KBaP (F-43m)

The starting structure is a calculated one from the Open Quantum Materials Database.

How was it computed?
We optimised the atoms and lattice with plane-wave r2SCAN in VASP, keeping the symmetry. For comparison we relaxed it with the hybrid HSE06 (VASP).

Computing times, on virtual CPUs of a shared Intel Xeon server
Method | k-points | One run
r2SCAN (VASP) | 6×6×6 | not given
TASK (GPAW) | 6×6×6 | 32 s on 2 CPUs
SCAN (GPAW) | 6×6×6 | 44 s on 2 CPUs
DD-r2SCANH (VASP) | 4×4×4 | not given
HSE06 (VASP) | 3×3×3 | not given
RPA@r2SCAN (VASP) | n/a | not given
One run is the wall time to compute the 3-atom cell from scratch, at fixed geometry with those k-points, plus any analysis of its bands, orbitals and charges, which differs between methods. One run of DD-r2SCANH (VASP) leaves out the run for its permittivity. Semilocal runs correct the energies, forces and stresses of HSE06 (VASP) for a coarse k-mesh, and a single run's time leaves them out. The RPA's time for a cell covers about twenty starts of its program, on the primitive cell and several k-meshes, which count as one run.

The formation energy's elemental references include orthorhombic P. A mobility here is the drift mobility that phonons alone allow, with no impurities, defects or alloy disorder; a Hall mobility can be 0.6 to 2 times that. It is from the Boltzmann equation at the r2SCAN geometry, with bands fitted to a separate HSE06 run and spin–orbit coupling added. The phonons and couplings are PBEsol's, as the program for them takes no meta-GGA. The phonons are adjusted to match the speeds of sound and zone-centre vibrations of r2SCAN (VASP), and PBEsol's permittivity is lowered by a rule tuned to measured ones. In tests with r2SCAN the mobility was 0.7 to 1.2 times the highest measured one for the purest crystals (Si, Ge, GaAs and InP). Across 33 crystals this ratio was typically 1.3, as it was with PBEsol, and between 0.8 and 5 in four cases out of five. A change of under about 10% can be numerical. The HSE06 k-mesh is coarse, which can put its gap about 0.05 eV off.

Where are the atoms?
The crystal is cubic, F-43m (No. 216), with a = 7.636 Å. Its sites are P 4c (1/4, 1/4, 1/4); K 4a (0, 0, 0); Ba 4b (0, 0, 1/2).

What is known of its stability?
At 0 K, r2SCAN finds no imaginary vibration at the zone centre. The RPA's numerical error is about 5 meV per atom in a crystal with a clear gap and 15 in one without, or at times three times that, so it doesn't resolve smaller differences. In RPA@r2SCAN (VASP), at the r2SCAN geometry, this crystal's formation energy from the elements is −0.829 eV/atom.

What does the calculation predict?
Property | r2SCAN | HSE06
Band gap (eV) | 1.48 | 1.79
Formation energy (eV/atom) | −0.870 | −0.772
Volume per atom (Å³) | 37.11 | 37.02
Electron mobility at 300 K (mean over directions), in cm²/(V s) | 148 | n/a

In r2SCAN the gap is indirect; the valence edge is mainly P p. TASK in the program GPAW disagrees on the band gap, giving 2.54 eV. Local-orbital LDA in the program GPAW disagrees on the band gap, giving 0.95 eV.